Cs4Ca4AsPSb2 (Aem2)

This crystal was built from Cs2Ca2AsSb (P4mm) by replacing 50% of the As by P in an ordered pattern, then rearranging the P and Sb atoms into a pattern of space group Aem2.

The geometry is from r2SCAN (VASP, 450 eV cutoff) under symmetry constraints. Single-point runs followed with the hybrid HSE06 (VASP). Values from PBEsol (VASP) follow a separate relaxation.

Computing times, on virtual CPUs of a shared Intel Xeon server
Method | k-points | One run
r2SCAN (VASP) | 3×3×2 | 5.6 min on 16 CPUs
PBEsol (VASP) | 3×3×2 | 6.2 min on 8 CPUs
HSE06 (VASP) | 1×1×1 | 4.4 min on 1 CPU
B3LYP (VASP) | 1×1×1 | 4.4 min on 1 CPU
One run is the wall time to compute the 24-atom cell from scratch, at fixed geometry with those k-points, plus any analysis of its bands, orbitals and charges, which differs between methods.

The HSE06 k-mesh misses a band edge, which was reached by a step of 0.13 eV along the r2SCAN bands. Spin-orbit coupling is left out of the properties listed below, though the crystal holds Sb. The formation energy's elemental references include orthorhombic P.

data_Cs4Ca4AsPSb2
_symmetry_space_group_name_H-M 'Aem2'
_symmetry_Int_Tables_number 39
_cell_length_a 10.607
_cell_length_b 10.607
_cell_length_c 17.114
_cell_angle_alpha 90
_cell_angle_beta 90
_cell_angle_gamma 90
loop_
_atom_site_label
_atom_site_fract_x
_atom_site_fract_y
_atom_site_fract_z
Ca1 0.0033 0.25 0.3142
Ca2 0.4947 0.25 0.3206
Ca3 0.2393 0.0042 0.3173
Sb1 0.2475 0.25 0.9151
As1 0.2469 0.25 0.4009
P1 0 0 0.2384
Sb2 0.5 0 0.2217
Cs1 0 0 0.0083
Cs2 0.5 0 0.4975
Cs3 0.2486 0.25 0.6297
Cs4 0.2448 0.25 0.1382

At 0 K, the machine-learned potential PET-OMat-S+D3(BJ) finds no imaginary vibration at the zone centre.

Band gap (eV): r2SCAN gives 2.00, HSE06 gives 2.22, PBEsol gives 1.63
Formation energy (eV/atom): r2SCAN gives −1.014, PBEsol gives −0.837
Volume per atom (Å³): r2SCAN gives 40.11, PBEsol gives 38.41
Harmonic-mean electron mass (m_e): r2SCAN gives 0.528, PBEsol gives 0.311

In r2SCAN the gap is indirect; the conduction edge is mainly Cs d and Ca d.